Computed properties of Ta2TiNi (P4mm)

Ta2TiNi was modelled from Zr2TiNi (P4mm) by replacing Zr by Ta.

PBEsol: plane-wave DFT (our DFT code), gave the structure
MACE-MPA-0: machine-learned potential, relaxed for itself

Computing times, on virtual CPUs of a shared AMD EPYC server
Method | k-points | One run
PBEsol (our DFT code) | 12×12×5 | 30 s on 1 CPU
r2SCAN (our DFT code) | 12×12×5 | 42 s on 1 CPU
mBEEF (VASP) | 12×12×5 | not given
HSE06 (our DFT code) | 10×10×4 | 66 s on 2 CPUs
HSEsol (our DFT code) | 10×10×4 | 68 s on 2 CPUs
MACE-MPA-0 | n/a | under 1 s on 1 CPU
One run is the wall time to compute the 4-atom cell from scratch, at fixed geometry with those k-points, plus any analysis of its bands, orbitals and charges, which differs between methods.

The properties listed below are for a state with no moment on Ni. The plasma energy is the unscreened one, from the bands' slopes on the Fermi surface, which was sampled on a fine grid of its own, and not on the k-mesh. It is not the plasmon's energy, which is shifted by transitions between bands. Among metals that have been measured, Drude fits to optical data mostly come within 10% of such values for simple and noble metals. They are up to about 40% lower for transition metals and their compounds, and lower still for strongly correlated ones. The mean over directions is a root mean square. Spin-orbit coupling can matter with Ta: in tests on metals with 5d elements, it lowered the plasma energy by 5% typically and 17% at most. The product ρλ of resistivity and mean free path follows from the Fermi surface alone, which was sampled on a fine grid of its own, and not on the k-mesh. It assumes one mean free path λ for all electrons, and gives neither ρ nor λ by itself. The smaller it is, the less resistivity a thin film's or wire's surfaces add. As a guide to real films it is rough: among metals that have been measured, fits to resistivity against thickness match it for some, and are larger for most, at times tenfold. The mean over directions is a harmonic one, and can be far from the value in any one direction: here the values in the basal plane and along c differ by a factor of up to 1.7. Spin-orbit coupling can matter with Ta: in tests on W and Pt, it raised ρλ by 10 to 25%.

data_Ta2TiNi
_symmetry_space_group_name_H-M 'P4mm'
_symmetry_Int_Tables_number 99
_cell_length_a 2.833
_cell_length_b 2.833
_cell_length_c 7.728
_cell_angle_alpha 90
_cell_angle_beta 90
_cell_angle_gamma 90
loop_
_atom_site_label
_atom_site_fract_x
_atom_site_fract_y
_atom_site_fract_z
Ti1 0 0 0.5717
Ni1 0.5 0.5 0.7712
Ta1 0 0 0.0031
Ta2 0.5 0.5 0.2985

Property | Method and value
Formation energy (eV/atom) | PBEsol gives −0.107, MACE-MPA-0 gives −0.084
Volume per atom (Å³) | PBEsol gives 15.51, MACE-MPA-0 gives 15.93
Drude plasma energy (mean over directions), in eV | PBEsol gives 3.27
Resistivity times mean free path, ρλ (mean over directions), in 10⁻¹⁶ Ω m² | PBEsol gives 14.6

It has no band gap in PBEsol, and the states at the Fermi level are mainly Ta d and Ti d. It has none in HSE06 or HSEsol either.

At 0 K, PBEsol finds almost no stiffness against one strain.